Relaxed structures: LaOBiS2

Biaxial strain was applied to a sheet of LaOBiS2 in its plane. Positive strain is tensile. Only the atoms relaxed in the strained cells.

A sheet of LaOBiS2, +1% biaxial strain in its plane, relaxed in PBE (VASP):
10
Lattice="4.0772 0 0 0 4.0772 0 0 0 23.9179" pbc="T T F"
S 0 2.039 6.443
Bi 2.039 0 6.783
S 2.039 0 9.278
La 0 2.039 10.715
O 0 0 11.959
O 2.039 2.039 11.959
La 2.039 0 13.203
S 0 2.039 14.639
Bi 0 2.039 17.135
S 2.039 0 17.475

A sheet of LaOBiS2, +2% biaxial strain in its plane, relaxed in PBE (VASP):
10
Lattice="4.1176 0 0 0 4.1176 0 0 0 23.9179" pbc="T T F"
S 0 2.059 6.529
Bi 2.059 0 6.827
S 2.059 0 9.316
La 0 2.059 10.73
O 0 0 11.959
O 2.059 2.059 11.959
La 2.059 0 13.188
S 0 2.059 14.602
Bi 0 2.059 17.091
S 2.059 0 17.389

A sheet of LaOBiS2, +3% biaxial strain in its plane, relaxed in PBE (VASP):
10
Lattice="4.158 0 0 0 4.158 0 0 0 23.9179" pbc="T T F"
S 0 2.079 6.624
Bi 2.079 0 6.875
S 2.079 0 9.356
La 0 2.079 10.745
O 0 0 11.959
O 2.079 2.079 11.959
La 2.079 0 13.172
S 0 2.079 14.562
Bi 0 2.079 17.043
S 2.079 0 17.294
